Relaxed structures: Zr5Ti3Co2Ag6

Hydrostatic pressure was applied to Zr5Ti3Co2Ag6. The atoms and the lattice relaxed at each pressure.

Zr5Ti3Co2Ag6 (I4mm), spin-polarized, relaxed in PBEsol:
{"group": "I4mm", "cell": {"a": 4.13, "c": 32.174}, "sites": [["Ag", "4b", 0, 0.5, 0.1166], ["Ag", "4b", 0, 0.5, 0.2523], ["Ag", "4b", 0, 0.5, 0.3819], ["Co", "4b", 0, 0.5, 0.4992], ["Ti", "2a", 0, 0, 0.3162], ["Ti", "2a", 0, 0, 0.5472], ["Ti", "2a", 0, 0, 0.9516], ["Zr", "2a", 0, 0, 0.0516], ["Zr", "2a", 0, 0, 0.1859], ["Zr", "2a", 0, 0, 0.4469], ["Zr", "2a", 0, 0, 0.683], ["Zr", "2a", 0, 0, 0.8175]]}

Zr5Ti3Co2Ag6 (I4mm), at 2.5 GPa, spin-polarized, relaxed in PBEsol:
{"group": "I4mm", "cell": {"a": 4.094, "c": 32.106}, "sites": [["Ag", "4b", 0, 0.5, 0.1167], ["Ag", "4b", 0, 0.5, 0.2523], ["Ag", "4b", 0, 0.5, 0.3819], ["Co", "4b", 0, 0.5, 0.4992], ["Ti", "2a", 0, 0, 0.3162], ["Ti", "2a", 0, 0, 0.5476], ["Ti", "2a", 0, 0, 0.9512], ["Zr", "2a", 0, 0, 0.0516], ["Zr", "2a", 0, 0, 0.1858], ["Zr", "2a", 0, 0, 0.447], ["Zr", "2a", 0, 0, 0.6831], ["Zr", "2a", 0, 0, 0.8174]]}

Zr5Ti3Co2Ag6 (I4mm), at 2.5 GPa, spin-polarized, relaxed in r2SCAN (doubtful):
{"group": "I4mm", "cell": {"a": 4.232, "c": 31.476}, "sites": [["Ag", "4b", 0, 0.5, 0.1159], ["Ag", "4b", 0, 0.5, 0.2526], ["Ag", "4b", 0, 0.5, 0.3825], ["Co", "4b", 0, 0.5, 0.4993], ["Ti", "2a", 0, 0, 0.3168], ["Ti", "2a", 0, 0, 0.5471], ["Ti", "2a", 0, 0, 0.951], ["Zr", "2a", 0, 0, 0.0517], ["Zr", "2a", 0, 0, 0.1863], ["Zr", "2a", 0, 0, 0.4469], ["Zr", "2a", 0, 0, 0.6819], ["Zr", "2a", 0, 0, 0.8176]]}

Zr5Ti3Co2Ag6 (I4mm), at 5 GPa, spin-polarized, relaxed in PBEsol:
{"group": "I4mm", "cell": {"a": 4.057, "c": 32.085}, "sites": [["Ag", "4b", 0, 0.5, 0.1168], ["Ag", "4b", 0, 0.5, 0.2522], ["Ag", "4b", 0, 0.5, 0.3818], ["Co", "4b", 0, 0.5, 0.4993], ["Ti", "2a", 0, 0, 0.3162], ["Ti", "2a", 0, 0, 0.548], ["Ti", "2a", 0, 0, 0.9508], ["Zr", "2a", 0, 0, 0.0517], ["Zr", "2a", 0, 0, 0.1857], ["Zr", "2a", 0, 0, 0.4469], ["Zr", "2a", 0, 0, 0.6833], ["Zr", "2a", 0, 0, 0.8173]]}

Zr5Ti3Co2Ag6 (I4mm), at 5 GPa, spin-polarized, relaxed in r2SCAN (doubtful):
{"group": "I4mm", "cell": {"a": 4.195, "c": 31.404}, "sites": [["Ag", "4b", 0, 0.5, 0.1161], ["Ag", "4b", 0, 0.5, 0.2526], ["Ag", "4b", 0, 0.5, 0.3823], ["Co", "4b", 0, 0.5, 0.4993], ["Ti", "2a", 0, 0, 0.3167], ["Ti", "2a", 0, 0, 0.5474], ["Ti", "2a", 0, 0, 0.951], ["Zr", "2a", 0, 0, 0.0519], ["Zr", "2a", 0, 0, 0.1862], ["Zr", "2a", 0, 0, 0.4468], ["Zr", "2a", 0, 0, 0.6821], ["Zr", "2a", 0, 0, 0.8176]]}

Zr5Ti3Co2Ag6 (I4mm), at 10 GPa, spin-polarized, relaxed in PBEsol:
{"group": "I4mm", "cell": {"a": 3.998, "c": 31.958}, "sites": [["Ag", "4b", 0, 0.5, 0.1169], ["Ag", "4b", 0, 0.5, 0.2522], ["Ag", "4b", 0, 0.5, 0.3816], ["Co", "4b", 0, 0.5, 0.4993], ["Ti", "2a", 0, 0, 0.3161], ["Ti", "2a", 0, 0, 0.5485], ["Ti", "2a", 0, 0, 0.9503], ["Zr", "2a", 0, 0, 0.0519], ["Zr", "2a", 0, 0, 0.1857], ["Zr", "2a", 0, 0, 0.4467], ["Zr", "2a", 0, 0, 0.6835], ["Zr", "2a", 0, 0, 0.8172]]}

Zr5Ti3Co2Ag6 (I4mm), at 10 GPa, spin-polarized, relaxed in r2SCAN (doubtful):
{"group": "I4mm", "cell": {"a": 4.126, "c": 31.32}, "sites": [["Ag", "4b", 0, 0.5, 0.1164], ["Ag", "4b", 0, 0.5, 0.2525], ["Ag", "4b", 0, 0.5, 0.382], ["Co", "4b", 0, 0.5, 0.4992], ["Ti", "2a", 0, 0, 0.3164], ["Ti", "2a", 0, 0, 0.5479], ["Ti", "2a", 0, 0, 0.9508], ["Zr", "2a", 0, 0, 0.052], ["Zr", "2a", 0, 0, 0.1859], ["Zr", "2a", 0, 0, 0.4466], ["Zr", "2a", 0, 0, 0.6827], ["Zr", "2a", 0, 0, 0.8176]]}
